Relaxed structures: Cs2TlVF6

The outermost plane of F on both faces of a (110) film of Cs2TlVF6 was replaced by H, Cl or Br. The film has 40 atoms in its cell. They relaxed, at the in-plane lattice that an earlier step gave it.

A (110) film of Cs2TlVF6, about 13 Å thick, spin-polarized, relaxed in PBEsol:
40
Lattice="6.4817 0 0 0 9.1666 0 0 0 25.4645" pbc="T T F"
F 1.819 0 6.872
F 4.663 0 6.872
Tl 3.241 4.583 7.765
Cs 0 2.044 7.948
Cs 0 7.122 7.948
V 3.241 0 8.068
F 3.241 1.988 8.151
F 3.241 7.178 8.151
F 1.912 0 9.505
F 4.57 0 9.505
F 1.399 4.583 9.451
F 5.082 4.583 9.451
F 0 2.642 10.88
V 0 4.583 10.873
F 0 6.525 10.88
Cs 3.241 2.28 11.127
Cs 3.241 6.886 11.127
Tl 0 0 11.315
F 1.38 4.583 12.246
F 5.101 4.583 12.246
F 1.861 0 13.218
F 4.621 0 13.218
Tl 3.241 4.583 14.15
Cs 0 2.303 14.338
Cs 0 6.864 14.338
V 3.241 0 14.592
F 3.241 1.941 14.585
F 3.241 7.225 14.585
F 1.842 0 16.014
F 4.64 0 16.014
F 1.329 4.583 15.959
F 5.153 4.583 15.959
F 0 2.595 17.313
F 0 6.572 17.313
V 0 4.583 17.397
Cs 3.241 2.539 17.517
Cs 3.241 6.628 17.517
Tl 0 0 17.7
F 1.422 4.583 18.592
F 5.06 4.583 18.592

A (110) film of Cs2TlVF6, about 13 Å thick, spin-polarized, relaxed in r2SCAN:
40
Lattice="6.4817 0 0 0 9.1666 0 0 0 25.4645" pbc="T T F"
F 1.815 0 6.805
F 4.666 0 6.805
Tl 3.241 4.583 7.685
Cs 0 2.057 7.83
Cs 0 7.11 7.83
V 3.241 0 8.023
F 3.241 2.017 8.124
F 3.241 7.149 8.124
F 1.408 4.583 9.429
F 5.074 4.583 9.429
F 1.894 0 9.469
F 4.588 0 9.469
F 0 2.659 10.829
V 0 4.583 10.842
F 0 6.507 10.829
Cs 3.241 2.293 11.097
Cs 3.241 6.874 11.097
Tl 0 0 11.262
F 1.37 4.583 12.219
F 5.112 4.583 12.219
F 1.871 0 13.246
F 4.61 0 13.246
Tl 3.241 4.583 14.202
Cs 0 2.29 14.367
Cs 0 6.876 14.367
V 3.241 0 14.623
F 3.241 1.924 14.636
F 3.241 7.242 14.636
F 1.833 0 16.035
F 4.649 0 16.035
F 1.347 4.583 15.995
F 5.135 4.583 15.995
F 0 2.566 17.34
F 0 6.6 17.34
V 0 4.583 17.442
Cs 3.241 2.526 17.635
Cs 3.241 6.64 17.635
Tl 0 0 17.78
F 1.425 4.583 18.659
F 5.056 4.583 18.659

A (110) film of Cs2TlVF6, about 13 Å thick, with H for the outermost F, spin-polarized, relaxed in PBEsol:
40
Lattice="6.4817 0 0 0 9.1666 0 0 0 24.7164" pbc="T T F"
H 1.964 0 6.463
H 4.518 0 6.463
Tl 3.241 4.583 7.39
V 3.241 0 7.629
Cs 0 1.974 7.592
Cs 0 7.193 7.592
F 3.241 1.906 7.738
F 3.241 7.26 7.738
F 1.405 4.583 9.031
F 5.077 4.583 9.031
F 1.824 0 9.11
F 4.658 0 9.11
F 0 2.64 10.47
V 0 4.583 10.462
F 0 6.527 10.47
Cs 3.241 2.239 10.777
Cs 3.241 6.928 10.777
Tl 0 0 10.934
F 1.378 4.583 11.831
F 5.104 4.583 11.831
F 1.863 0 12.885
F 4.618 0 12.885
Tl 3.241 4.583 13.782
Cs 0 2.345 13.939
Cs 0 6.822 13.939
F 3.241 1.944 14.246
F 3.241 7.223 14.246
V 3.241 0 14.255
F 1.417 4.583 15.606
F 5.065 4.583 15.606
F 1.836 0 15.686
F 4.646 0 15.686
F 0 2.677 16.978
F 0 6.49 16.978
Cs 3.241 2.609 17.124
V 0 4.583 17.088
Cs 3.241 6.557 17.124
Tl 0 0 17.327
H 1.277 4.583 18.254
H 5.205 4.583 18.254

A (110) film of Cs2TlVF6, about 13 Å thick, with Cl for the outermost F, spin-polarized, relaxed in PBEsol:
40
Lattice="6.4817 0 0 0 9.1666 0 0 0 24.7164" pbc="T T F"
Cl 1.667 0 5.893
Cl 4.815 0 5.893
Tl 3.241 4.583 7.449
V 3.241 0 7.572
Cs 0 2.164 7.632
Cs 0 7.002 7.632
F 3.241 1.923 7.797
F 3.241 7.244 7.797
F 1.862 0 9.014
F 4.62 0 9.014
F 1.413 4.583 9.184
F 5.069 4.583 9.184
F 0 2.656 10.606
V 0 4.583 10.589
F 0 6.511 10.606
Tl 0 0 10.838
Cs 3.241 2.24 10.776
Cs 3.241 6.926 10.776
F 1.375 4.583 11.954
F 5.107 4.583 11.954
F 1.866 0 12.763
F 4.615 0 12.763
Cs 0 2.343 13.941
Tl 3.241 4.583 13.879
Cs 0 6.824 13.941
V 3.241 0 14.127
F 3.241 1.927 14.111
F 3.241 7.239 14.111
F 1.828 0 15.532
F 4.654 0 15.532
F 1.379 4.583 15.703
F 5.102 4.583 15.703
F 0 2.66 16.919
F 0 6.506 16.919
Cs 3.241 2.419 17.084
V 0 4.583 17.144
Cs 3.241 6.747 17.084
Tl 0 0 17.268
Cl 1.574 4.583 18.824
Cl 4.908 4.583 18.824

A (110) film of Cs2TlVF6, about 13 Å thick, with Cl for the outermost F, spin-polarized, relaxed in r2SCAN:
40
Lattice="6.4817 0 0 0 9.1666 0 0 0 24.7164" pbc="T T F"
Cl 1.66 0 5.803
Cl 4.821 0 5.803
Tl 3.241 4.583 7.374
V 3.241 0 7.511
Cs 0 2.201 7.552
Cs 0 6.966 7.552
F 3.241 1.936 7.77
F 3.241 7.231 7.77
F 1.839 0 8.955
F 4.643 0 8.955
F 1.423 4.583 9.163
F 5.058 4.583 9.163
F 0 2.665 10.577
V 0 4.583 10.564
F 0 6.502 10.577
Tl 0 0 10.785
Cs 3.241 2.238 10.76
Cs 3.241 6.928 10.76
F 1.37 4.583 11.937
F 5.112 4.583 11.937
F 1.871 0 12.78
F 4.611 0 12.78
Tl 3.241 4.583 13.931
Cs 0 2.345 13.956
Cs 0 6.821 13.956
F 3.241 1.919 14.139
F 3.241 7.248 14.139
V 3.241 0 14.152
F 1.817 0 15.553
F 4.664 0 15.553
F 1.402 4.583 15.761
F 5.08 4.583 15.761
F 0 2.647 16.946
F 0 6.519 16.946
Cs 3.241 2.382 17.165
V 0 4.583 17.206
Cs 3.241 6.784 17.165
Tl 0 0 17.342
Cl 1.581 4.583 18.914
Cl 4.901 4.583 18.914

A (110) film of Cs2TlVF6, about 13 Å thick, with Br for the outermost F, spin-polarized, relaxed in PBEsol:
40
Lattice="6.4817 0 0 0 9.1666 0 0 0 24.7164" pbc="T T F"
Br 1.631 0 5.695
Br 4.851 0 5.695
Tl 3.241 4.583 7.445
V 3.241 0 7.537
Cs 0 2.19 7.668
Cs 0 6.976 7.668
F 3.241 1.924 7.774
F 3.241 7.242 7.774
F 1.856 0 8.977
F 4.625 0 8.977
F 1.417 4.583 9.204
F 5.065 4.583 9.204
F 0 2.653 10.633
V 0 4.583 10.612
F 0 6.513 10.633
Tl 0 0 10.827
Cs 3.241 2.239 10.768
Cs 3.241 6.927 10.768
F 1.377 4.583 11.977
F 5.105 4.583 11.977
F 1.864 0 12.739
F 4.618 0 12.739
Cs 0 2.344 13.948
Tl 3.241 4.583 13.89
Cs 0 6.822 13.948
V 3.241 0 14.105
F 3.241 1.93 14.083
F 3.241 7.236 14.083
F 1.824 0 15.512
F 4.658 0 15.512
F 1.384 4.583 15.74
F 5.097 4.583 15.74
F 0 2.659 16.942
F 0 6.507 16.942
Cs 3.241 2.393 17.048
Cs 3.241 6.774 17.048
V 0 4.583 17.179
Tl 0 0 17.271
Br 1.61 4.583 19.021
Br 4.872 4.583 19.021

A (110) film of Cs2TlVF6, about 13 Å thick, with Br for the outermost F, spin-polarized, relaxed in r2SCAN:
40
Lattice="6.4817 0 0 0 9.1666 0 0 0 24.7164" pbc="T T F"
Br 1.633 0 5.603
Br 4.849 0 5.603
Tl 3.241 4.583 7.37
V 3.241 0 7.479
Cs 0 2.218 7.586
Cs 0 6.948 7.586
F 3.241 1.934 7.759
F 3.241 7.233 7.759
F 1.83 0 8.926
F 4.652 0 8.926
F 1.424 4.583 9.185
F 5.057 4.583 9.185
F 0 2.665 10.603
V 0 4.583 10.586
F 0 6.501 10.603
Tl 0 0 10.775
Cs 3.241 2.236 10.752
Cs 3.241 6.931 10.752
F 1.37 4.583 11.957
F 5.111 4.583 11.957
F 1.87 0 12.759
F 4.611 0 12.759
Tl 3.241 4.583 13.941
Cs 0 2.348 13.965
Cs 0 6.819 13.965
V 3.241 0 14.13
F 3.241 1.918 14.114
F 3.241 7.248 14.114
F 1.817 0 15.531
F 4.665 0 15.531
F 1.411 4.583 15.79
F 5.071 4.583 15.79
F 0 2.649 16.957
F 0 6.517 16.957
Cs 3.241 2.365 17.13
Cs 3.241 6.802 17.13
V 0 4.583 17.237
Tl 0 0 17.346
Br 1.608 4.583 19.113
Br 4.874 4.583 19.113
